Relaxed structures: Hg2STe

Biaxial strain was applied to Hg2STe in the (001) plane. Positive strain is tensile. The atoms and the rest of the lattice relaxed, so that the only stress is the imposed one.

Hg2STe (P-4m2), -1% biaxial strain in the (001) plane, relaxed in r2SCAN (our DFT code):
{"group": "P-4m2", "cell": {"a": 4.389, "c": 6.315}, "sites": [["Hg", "2g", 0, 0.5, 0.2228], ["S", "1a", 0, 0, 0], ["Te", "1c", 0.5, 0.5, 0.5]]}

Hg2STe (P-4m2), -1% biaxial strain in the (001) plane, relaxed in PBE (VASP):
{"group": "P-4m2", "cell": {"a": 4.439, "c": 6.408}, "sites": [["Hg", "2g", 0, 0.5, 0.2239], ["S", "1a", 0, 0, 0], ["Te", "1c", 0.5, 0.5, 0.5]]}

Hg2STe (P-4m2), -1% biaxial strain in the (001) plane, relaxed in PBEsol (our DFT code):
{"group": "P-4m2", "cell": {"a": 4.343, "c": 6.269}, "sites": [["Hg", "2g", 0, 0.5, 0.2224], ["S", "1a", 0, 0, 0], ["Te", "1c", 0.5, 0.5, 0.5]]}

Hg2STe (P-4m2), -0.5% biaxial strain in the (001) plane, relaxed in r2SCAN (our DFT code):
{"group": "P-4m2", "cell": {"a": 4.411, "c": 6.27}, "sites": [["Hg", "2g", 0, 0.5, 0.2227], ["S", "1a", 0, 0, 0], ["Te", "1c", 0.5, 0.5, 0.5]]}

Hg2STe (P-4m2), -0.5% biaxial strain in the (001) plane, relaxed in PBE (VASP):
{"group": "P-4m2", "cell": {"a": 4.461, "c": 6.364}, "sites": [["Hg", "2g", 0, 0.5, 0.2239], ["S", "1a", 0, 0, 0], ["Te", "1c", 0.5, 0.5, 0.5]]}

Hg2STe (P-4m2), -0.5% biaxial strain in the (001) plane, relaxed in PBEsol (our DFT code):
{"group": "P-4m2", "cell": {"a": 4.365, "c": 6.224}, "sites": [["Hg", "2g", 0, 0.5, 0.2223], ["S", "1a", 0, 0, 0], ["Te", "1c", 0.5, 0.5, 0.5]]}

Hg2STe (P-4m2), +0.5% biaxial strain in the (001) plane, relaxed in r2SCAN (our DFT code):
{"group": "P-4m2", "cell": {"a": 4.456, "c": 6.178}, "sites": [["Hg", "2g", 0, 0.5, 0.2224], ["S", "1a", 0, 0, 0], ["Te", "1c", 0.5, 0.5, 0.5]]}

Hg2STe (P-4m2), +0.5% biaxial strain in the (001) plane, relaxed in PBE (VASP):
{"group": "P-4m2", "cell": {"a": 4.506, "c": 6.277}, "sites": [["Hg", "2g", 0, 0.5, 0.2237], ["S", "1a", 0, 0, 0], ["Te", "1c", 0.5, 0.5, 0.5]]}

Hg2STe (P-4m2), +0.5% biaxial strain in the (001) plane, relaxed in PBEsol (our DFT code):
{"group": "P-4m2", "cell": {"a": 4.409, "c": 6.135}, "sites": [["Hg", "2g", 0, 0.5, 0.222], ["S", "1a", 0, 0, 0], ["Te", "1c", 0.5, 0.5, 0.5]]}

Hg2STe (P-4m2), +1% biaxial strain in the (001) plane, relaxed in PBE (VASP):
{"group": "P-4m2", "cell": {"a": 4.528, "c": 6.233}, "sites": [["Hg", "2g", 0, 0.5, 0.2236], ["S", "1a", 0, 0, 0], ["Te", "1c", 0.5, 0.5, 0.5]]}

Hg2STe (P-4m2), +1% biaxial strain in the (001) plane, other dimensions held, relaxed in r2SCAN (our DFT code):
{"group": "P-4m2", "cell": {"a": 4.478, "c": 6.224}, "sites": [["Hg", "2g", 0, 0.5, 0.2228], ["S", "1a", 0, 0, 0], ["Te", "1c", 0.5, 0.5, 0.5]]}

Hg2STe (P-4m2), +1% biaxial strain in the (001) plane, other dimensions held, relaxed in PBE (VASP):
{"group": "P-4m2", "cell": {"a": 4.528, "c": 6.321}, "sites": [["Hg", "2g", 0, 0.5, 0.2242], ["S", "1a", 0, 0, 0], ["Te", "1c", 0.5, 0.5, 0.5]]}

Hg2STe (P-4m2), +1% biaxial strain in the (001) plane, other dimensions held, relaxed in PBEsol (our DFT code):
{"group": "P-4m2", "cell": {"a": 4.431, "c": 6.18}, "sites": [["Hg", "2g", 0, 0.5, 0.2225], ["S", "1a", 0, 0, 0], ["Te", "1c", 0.5, 0.5, 0.5]]}
